Relaxed structures: ZrCoSn

In ZrCoSn, every Zr atom was replaced by Ti, Nb, Hf or Ta. Each began in the structure of ZrCoSn, and the atoms and the lattice relaxed within its symmetry.

ZrCoSn (P-62m), unstable to distortion according to a learned potential, relaxed in r2SCAN (VASP):
{"group": "P-62m", "cell": {"a": 7.083, "c": 3.609}, "sites": [["Co", "1a", 0, 0, 0], ["Co", "2d", "1/3", "2/3", 0.5], ["Sn", "3g", 0, 0.2646, 0.5], ["Zr", "3f", 0, 0.602, 0]]}

ZrCoSn (P-62m), unstable to distortion according to a learned potential, relaxed in PBEsol (VASP):
{"group": "P-62m", "cell": {"a": 7.045, "c": 3.567}, "sites": [["Co", "1a", 0, 0, 0], ["Co", "2d", "1/3", "2/3", 0.5], ["Sn", "3g", 0, 0.2649, 0.5], ["Zr", "3f", 0, 0.6014, 0]]}

TiCoSn (P-62m), spin-polarized, unstable to distortion according to a learned potential, relaxed in PBEsol (VASP):
{"group": "P-62m", "cell": {"a": 7.067, "c": 3.182}, "sites": [["Co", "1a", 0, 0, 0], ["Co", "2d", "1/3", "2/3", 0.5], ["Sn", "3g", 0, 0.2791, 0.5], ["Ti", "3f", 0, 0.6137, 0]]}

HfCoSn (P-62m), unstable to distortion according to a learned potential, relaxed in r2SCAN (VASP):
{"group": "P-62m", "cell": {"a": 7.065, "c": 3.536}, "sites": [["Co", "1a", 0, 0, 0], ["Co", "2d", "1/3", "2/3", 0.5], ["Hf", "3f", 0, 0.6028, 0], ["Sn", "3g", 0, 0.2661, 0.5]]}

HfCoSn (P-62m), unstable to distortion according to a learned potential, relaxed in PBEsol (VASP):
{"group": "P-62m", "cell": {"a": 7.033, "c": 3.508}, "sites": [["Co", "1a", 0, 0, 0], ["Co", "2d", "1/3", "2/3", 0.5], ["Hf", "3f", 0, 0.6022, 0], ["Sn", "3g", 0, 0.2661, 0.5]]}

TaCoSn (P-62m), unstable to distortion according to a learned potential, relaxed in PBEsol (VASP):
{"group": "P-62m", "cell": {"a": 6.671, "c": 3.7}, "sites": [["Co", "1a", 0, 0, 0], ["Co", "2d", "1/3", "2/3", 0.5], ["Sn", "3g", 0, 0.2671, 0.5], ["Ta", "3f", 0, 0.6002, 0]]}

TiCoSn (P-62m), held on the lattice of ZrCoSn, relaxed in r2SCAN (VASP):
{"group": "P-62m", "cell": {"a": 7.083, "c": 3.609}, "sites": [["Co", "1a", 0, 0, 0], ["Co", "2d", "1/3", "2/3", 0.5], ["Sn", "3g", 0, 0.2729, 0.5], ["Ti", "3f", 0, 0.6111, 0]]}

TiCoSn (P-62m), held on the lattice of ZrCoSn, relaxed in PBEsol (VASP):
{"group": "P-62m", "cell": {"a": 7.045, "c": 3.567}, "sites": [["Co", "1a", 0, 0, 0], ["Co", "2d", "1/3", "2/3", 0.5], ["Sn", "3g", 0, 0.2728, 0.5], ["Ti", "3f", 0, 0.6098, 0]]}
